Relaxed structures: Ta2C

In Ta2C, every C atom was replaced by B, Si or Ge. Each began in the structure of Ta2C, and the atoms and the lattice relaxed within its symmetry.

Ta2B (P-3m1), relaxed in PBE (Quantum ESPRESSO):
{"group": "P-3m1", "cell": {"a": 3.172, "c": 5.04}, "sites": [["B", "1a", 0, 0, 0], ["Ta", "2d", "1/3", "2/3", 0.2606]]}

Ta2Si (P-3m1), relaxed in PBEsol (GPAW):
{"group": "P-3m1", "cell": {"a": 3.29, "c": 5.511}, "sites": [["Si", "1a", 0, 0, 0], ["Ta", "2d", "1/3", "2/3", 0.3104]]}

Ta2Si (P-3m1), relaxed in PBE (Quantum ESPRESSO):
{"group": "P-3m1", "cell": {"a": 3.33, "c": 5.518}, "sites": [["Si", "1a", 0, 0, 0], ["Ta", "2d", "1/3", "2/3", 0.3082]]}

Ta2Ge (P-3m1), relaxed in PBEsol (GPAW):
{"group": "P-3m1", "cell": {"a": 3.284, "c": 5.704}, "sites": [["Ge", "1a", 0, 0, 0], ["Ta", "2d", "1/3", "2/3", 0.3207]]}

Ta2Ge (P-3m1), relaxed in PBE (Quantum ESPRESSO):
{"group": "P-3m1", "cell": {"a": 3.321, "c": 5.742}, "sites": [["Ge", "1a", 0, 0, 0], ["Ta", "2d", "1/3", "2/3", 0.3201]]}

Ta2B (P-3m1), held on the lattice of Ta2C, relaxed in PBEsol (GPAW):
{"group": "P-3m1", "cell": {"a": 3.097, "c": 4.925}, "sites": [["B", "1a", 0, 0, 0], ["Ta", "2d", "1/3", "2/3", 0.2642]]}

Ta2B (P-3m1), held on the lattice of Ta2C, relaxed in PBE (Quantum ESPRESSO):
{"group": "P-3m1", "cell": {"a": 3.12, "c": 4.96}, "sites": [["B", "1a", 0, 0, 0], ["Ta", "2d", "1/3", "2/3", 0.2631]]}
